Relaxed structures: CoPt3

In CoPt3, every Pt atom was replaced by Ni, Cu, Ag or Au. Each began in the structure of CoPt3, and the atoms and the lattice relaxed within its symmetry.

CoPt3 (Pm-3m), spin-polarized, relaxed in r2SCAN (our DFT code):
{"group": "Pm-3m", "cell": {"a": 3.87}, "sites": [["Co", "1a", 0, 0, 0], ["Pt", "3c", 0, 0.5, 0.5]]}

CoPt3 (Pm-3m), spin-polarized, relaxed in AM05 (VASP):
{"group": "Pm-3m", "cell": {"a": 3.819}, "sites": [["Co", "1a", 0, 0, 0], ["Pt", "3c", 0, 0.5, 0.5]]}

CoPt3 (Pm-3m), spin-polarized, relaxed in HSE06 (our DFT code):
{"group": "Pm-3m", "cell": {"a": 3.882}, "sites": [["Co", "1a", 0, 0, 0], ["Pt", "3c", 0, 0.5, 0.5]]}

CoPt3 (Pm-3m), spin-polarized, relaxed in optB88-vdW (SIESTA):
{"group": "Pm-3m", "cell": {"a": 3.892}, "sites": [["Co", "1a", 0, 0, 0], ["Pt", "3c", 0, 0.5, 0.5]]}

CoNi3 (Pm-3m), spin-polarized, relaxed in r2SCAN (our DFT code):
{"group": "Pm-3m", "cell": {"a": 3.493}, "sites": [["Co", "1a", 0, 0, 0], ["Ni", "3c", 0, 0.5, 0.5]]}

CoNi3 (Pm-3m), spin-polarized, relaxed in HSE06 (our DFT code):
{"group": "Pm-3m", "cell": {"a": 3.537}, "sites": [["Co", "1a", 0, 0, 0], ["Ni", "3c", 0, 0.5, 0.5]]}

CoCu3 (Pm-3m), spin-polarized, relaxed in r2SCAN (our DFT code):
{"group": "Pm-3m", "cell": {"a": 3.59}, "sites": [["Co", "1a", 0, 0, 0], ["Cu", "3c", 0, 0.5, 0.5]]}

CoCu3 (Pm-3m), spin-polarized, relaxed in HSE06 (our DFT code):
{"group": "Pm-3m", "cell": {"a": 3.655}, "sites": [["Co", "1a", 0, 0, 0], ["Cu", "3c", 0, 0.5, 0.5]]}

CoAg3 (Pm-3m), spin-polarized, relaxed in r2SCAN (our DFT code):
{"group": "Pm-3m", "cell": {"a": 4.014}, "sites": [["Ag", "3c", 0, 0.5, 0.5], ["Co", "1a", 0, 0, 0]]}

CoAg3 (Pm-3m), spin-polarized, relaxed in AM05 (VASP):
{"group": "Pm-3m", "cell": {"a": 3.933}, "sites": [["Ag", "3c", 0, 0.5, 0.5], ["Co", "1a", 0, 0, 0]]}

CoAg3 (Pm-3m), spin-polarized, relaxed in HSE06 (our DFT code):
{"group": "Pm-3m", "cell": {"a": 4.054}, "sites": [["Ag", "3c", 0, 0.5, 0.5], ["Co", "1a", 0, 0, 0]]}

CoAg3 (Pm-3m), spin-polarized, relaxed in optB88-vdW (SIESTA):
{"group": "Pm-3m", "cell": {"a": 4.026}, "sites": [["Ag", "3c", 0, 0.5, 0.5], ["Co", "1a", 0, 0, 0]]}

CoAu3 (Pm-3m), spin-polarized, not the ground state, relaxed in r2SCAN (our DFT code):
{"group": "Pm-3m", "cell": {"a": 4.03}, "sites": [["Au", "3c", 0, 0.5, 0.5], ["Co", "1a", 0, 0, 0]]}

CoAu3 (Pm-3m), spin-polarized, not the ground state, relaxed in HSE06 (our DFT code):
{"group": "Pm-3m", "cell": {"a": 4.043}, "sites": [["Au", "3c", 0, 0.5, 0.5], ["Co", "1a", 0, 0, 0]]}

CoAu3 (Pm-3m), held on the lattice of CoPt3, spin-polarized, relaxed in r2SCAN (our DFT code):
{"group": "Pm-3m", "cell": {"a": 3.87}, "sites": [["Au", "3c", 0, 0.5, 0.5], ["Co", "1a", 0, 0, 0]]}

CoAu3 (Pm-3m), held on the lattice of CoPt3, spin-polarized, relaxed in PBEsol (our DFT code):
{"group": "Pm-3m", "cell": {"a": 3.83}, "sites": [["Au", "3c", 0, 0.5, 0.5], ["Co", "1a", 0, 0, 0]]}

CoAu3 (Pm-3m), held on the lattice of CoPt3, spin-polarized, relaxed in HSE06 (our DFT code):
{"group": "Pm-3m", "cell": {"a": 3.882}, "sites": [["Au", "3c", 0, 0.5, 0.5], ["Co", "1a", 0, 0, 0]]}
